Relaxed structures: Li3CeBi2

Biaxial strain was applied to Li3CeBi2 in the (10-10) plane. Positive strain is tensile. The atoms and the rest of the lattice relaxed, so that the only stress is the imposed one.

Li3CeBi2 (P-3m1), spin-polarized, relaxed in HISS (our DFT code):
{"group": "P-3m1", "cell": {"a": 4.712, "c": 7.526}, "sites": [["Bi", "2d", "1/3", "2/3", 0.7549], ["Ce", "1b", 0, 0, 0.5], ["Li", "1a", 0, 0, 0], ["Li", "2d", "1/3", "2/3", 0.1427]]}

Li3CeBi2 (P-3m1), spin-polarized, relaxed in HSE06 (VASP):
{"group": "P-3m1", "cell": {"a": 4.699, "c": 7.484}, "sites": [["Bi", "2d", "1/3", "2/3", 0.7549], ["Ce", "1b", 0, 0, 0.5], ["Li", "1a", 0, 0, 0], ["Li", "2d", "1/3", "2/3", 0.1436]]}

Li3CeBi2 (P-3m1), -1.5% biaxial strain in the (10-10) plane, spin-polarized, relaxed in PBEsol (our DFT code):
{"group": "C2/m", "cell": {"a": 8.122, "b": 4.582, "c": 7.259, "beta": 90.73}, "sites": [["Bi", "4i", 0.1654, 0.5, 0.2483], ["Ce", "2c", 0, 0, 0.5], ["Li", "2a", 0, 0, 0], ["Li", "4i", 0.1672, 0.5, 0.8495]]}

Li3CeBi2 (P-3m1), -1.5% biaxial strain in the (10-10) plane, spin-polarized, relaxed in r2SCAN (our DFT code):
{"group": "C2/m", "cell": {"a": 8.234, "b": 4.644, "c": 7.431, "beta": 90.68}, "sites": [["Bi", "4i", 0.1652, 0.5, 0.2456], ["Ce", "2c", 0, 0, 0.5], ["Li", "2a", 0, 0, 0], ["Li", "4i", 0.1676, 0.5, 0.8562]]}

Li3CeBi2 (P-3m1), -1.5% biaxial strain in the (10-10) plane, spin-polarized, relaxed in HISS (our DFT code):
{"group": "C2/m", "cell": {"a": 8.222, "b": 4.64, "c": 7.415, "beta": 90.65}, "sites": [["Bi", "4i", 0.1652, 0.5, 0.2446], ["Ce", "2c", 0, 0, 0.5], ["Li", "2a", 0, 0, 0], ["Li", "4i", 0.1677, 0.5, 0.8563]]}

Li3CeBi2 (P-3m1), -1.5% biaxial strain in the (10-10) plane, spin-polarized, relaxed in HSE06 (VASP):
{"group": "C2/m", "cell": {"a": 8.206, "b": 4.627, "c": 7.371, "beta": 90.69}, "sites": [["Bi", "4i", 0.1652, 0.5, 0.2447], ["Ce", "2c", 0, 0, 0.5], ["Li", "2a", 0, 0, 0], ["Li", "4i", 0.1677, 0.5, 0.8553]]}

Li3CeBi2 (P-3m1), -0.75% biaxial strain in the (10-10) plane, spin-polarized, relaxed in PBEsol (our DFT code):
{"group": "C2/m", "cell": {"a": 8.089, "b": 4.617, "c": 7.314, "beta": 90.36}, "sites": [["Bi", "4i", 0.166, 0.5, 0.2485], ["Ce", "2c", 0, 0, 0.5], ["Li", "2a", 0, 0, 0], ["Li", "4i", 0.1669, 0.5, 0.8504]]}

Li3CeBi2 (P-3m1), -0.75% biaxial strain in the (10-10) plane, spin-polarized, relaxed in r2SCAN (our DFT code):
{"group": "C2/m", "cell": {"a": 8.2, "b": 4.68, "c": 7.487, "beta": 90.33}, "sites": [["Bi", "4i", 0.1659, 0.5, 0.2458], ["Ce", "2c", 0, 0, 0.5], ["Li", "2a", 0, 0, 0], ["Li", "4i", 0.1672, 0.5, 0.8568]]}

Li3CeBi2 (P-3m1), -0.75% biaxial strain in the (10-10) plane, spin-polarized, relaxed in HISS (our DFT code):
{"group": "C2/m", "cell": {"a": 8.191, "b": 4.676, "c": 7.472, "beta": 90.32}, "sites": [["Bi", "4i", 0.1659, 0.5, 0.2449], ["Ce", "2c", 0, 0, 0.5], ["Li", "2a", 0, 0, 0], ["Li", "4i", 0.1673, 0.5, 0.8569]]}

Li3CeBi2 (P-3m1), -0.75% biaxial strain in the (10-10) plane, spin-polarized, relaxed in HSE06 (VASP):
{"group": "C2/m", "cell": {"a": 8.171, "b": 4.662, "c": 7.427, "beta": 90.33}, "sites": [["Bi", "4i", 0.1659, 0.5, 0.2449], ["Ce", "2c", 0, 0, 0.5], ["Li", "2a", 0, 0, 0], ["Li", "4i", 0.1672, 0.5, 0.8559]]}

Li3CeBi2 (P-3m1), +0.75% biaxial strain in the (10-10) plane, spin-polarized, relaxed in PBEsol (our DFT code):
{"group": "C2/m", "cell": {"a": 8.026, "b": 4.687, "c": 7.424, "beta": 90.35}, "sites": [["Bi", "4i", 0.1673, 0.5, 0.7509], ["Ce", "2c", 0, 0, 0.5], ["Li", "2a", 0, 0, 0], ["Li", "4i", 0.1664, 0.5, 0.148]]}

Li3CeBi2 (P-3m1), +0.75% biaxial strain in the (10-10) plane, spin-polarized, relaxed in r2SCAN (our DFT code):
{"group": "C2/m", "cell": {"a": 8.134, "b": 4.75, "c": 7.6, "beta": 90.33}, "sites": [["Bi", "4i", 0.1674, 0.5, 0.7537], ["Ce", "2c", 0, 0, 0.5], ["Li", "2a", 0, 0, 0], ["Li", "4i", 0.1662, 0.5, 0.1424]]}

Li3CeBi2 (P-3m1), +0.75% biaxial strain in the (10-10) plane, spin-polarized, relaxed in HISS (our DFT code):
{"group": "C2/m", "cell": {"a": 8.13, "b": 4.746, "c": 7.584, "beta": 90.31}, "sites": [["Bi", "4i", 0.1674, 0.5, 0.7546], ["Ce", "2c", 0, 0, 0.5], ["Li", "2a", 0, 0, 0], ["Li", "4i", 0.1661, 0.5, 0.1423]]}

Li3CeBi2 (P-3m1), +0.75% biaxial strain in the (10-10) plane, spin-polarized, relaxed in HSE06 (VASP):
{"group": "C2/m", "cell": {"a": 8.104, "b": 4.733, "c": 7.539, "beta": 90.34}, "sites": [["Bi", "4i", 0.1674, 0.5, 0.7547], ["Ce", "2c", 0, 0, 0.5], ["Li", "2a", 0, 0, 0], ["Li", "4i", 0.1662, 0.5, 0.143]]}

Li3CeBi2 (P-3m1), +1.5% biaxial strain in the (10-10) plane, spin-polarized, relaxed in PBEsol (our DFT code):
{"group": "C2/m", "cell": {"a": 7.995, "b": 4.722, "c": 7.48, "beta": 90.7}, "sites": [["Bi", "4i", 0.168, 0.5, 0.7507], ["Ce", "2c", 0, 0, 0.5], ["Li", "2a", 0, 0, 0], ["Li", "4i", 0.1661, 0.5, 0.1474]]}

Li3CeBi2 (P-3m1), +1.5% biaxial strain in the (10-10) plane, spin-polarized, relaxed in r2SCAN (our DFT code):
{"group": "C2/m", "cell": {"a": 8.103, "b": 4.786, "c": 7.657, "beta": 90.65}, "sites": [["Bi", "4i", 0.1682, 0.5, 0.7534], ["Ce", "2c", 0, 0, 0.5], ["Li", "2a", 0, 0, 0], ["Li", "4i", 0.1658, 0.5, 0.1421]]}

Li3CeBi2 (P-3m1), +1.5% biaxial strain in the (10-10) plane, spin-polarized, relaxed in HISS (our DFT code):
{"group": "C2/m", "cell": {"a": 8.1, "b": 4.782, "c": 7.641, "beta": 90.61}, "sites": [["Bi", "4i", 0.1682, 0.5, 0.7543], ["Ce", "2c", 0, 0, 0.5], ["Li", "2a", 0, 0, 0], ["Li", "4i", 0.1657, 0.5, 0.1421]]}

Li3CeBi2 (P-3m1), +1.5% biaxial strain in the (10-10) plane, spin-polarized, relaxed in HSE06 (VASP):
{"group": "C2/m", "cell": {"a": 8.069, "b": 4.768, "c": 7.595, "beta": 90.68}, "sites": [["Bi", "4i", 0.1682, 0.5, 0.7544], ["Ce", "2c", 0, 0, 0.5], ["Li", "2a", 0, 0, 0], ["Li", "4i", 0.1657, 0.5, 0.1425]]}

Li3CeBi2 (P-3m1), +1.5% biaxial strain in the (10-10) plane, other dimensions held, spin-polarized, relaxed in PBEsol (our DFT code):
{"group": "C2/m", "cell": {"a": 8.057, "b": 4.722, "c": 7.479, "beta": 90.0}, "sites": [["Bi", "4i", 0.1668, 0.5, 0.7503], ["Ce", "2c", 0, 0, 0.5], ["Li", "2a", 0, 0, 0], ["Li", "4i", 0.167, 0.5, 0.1478]]}

Li3CeBi2 (P-3m1), +1.5% biaxial strain in the (10-10) plane, other dimensions held, spin-polarized, relaxed in r2SCAN (our DFT code):
{"group": "C2/m", "cell": {"a": 8.166, "b": 4.786, "c": 7.657, "beta": 90.0}, "sites": [["Bi", "4i", 0.1671, 0.5, 0.753], ["Ce", "2c", 0, 0, 0.5], ["Li", "2a", 0, 0, 0], ["Li", "4i", 0.1665, 0.5, 0.1425]]}

Li3CeBi2 (P-3m1), +1.5% biaxial strain in the (10-10) plane, other dimensions held, spin-polarized, relaxed in HISS (our DFT code):
{"group": "C2/m", "cell": {"a": 8.16, "b": 4.782, "c": 7.641, "beta": 90.0}, "sites": [["Bi", "4i", 0.1671, 0.5, 0.7539], ["Ce", "2c", 0, 0, 0.5], ["Li", "2a", 0, 0, 0], ["Li", "4i", 0.1664, 0.5, 0.1424]]}

Li3CeBi2 (P-3m1), +1.5% biaxial strain in the (10-10) plane, other dimensions held, spin-polarized, relaxed in HSE06 (VASP):
{"group": "C2/m", "cell": {"a": 8.136, "b": 4.768, "c": 7.595, "beta": 90.0}, "sites": [["Bi", "4i", 0.1671, 0.5, 0.7539], ["Ce", "2c", 0, 0, 0.5], ["Li", "2a", 0, 0, 0], ["Li", "4i", 0.1665, 0.5, 0.1431]]}
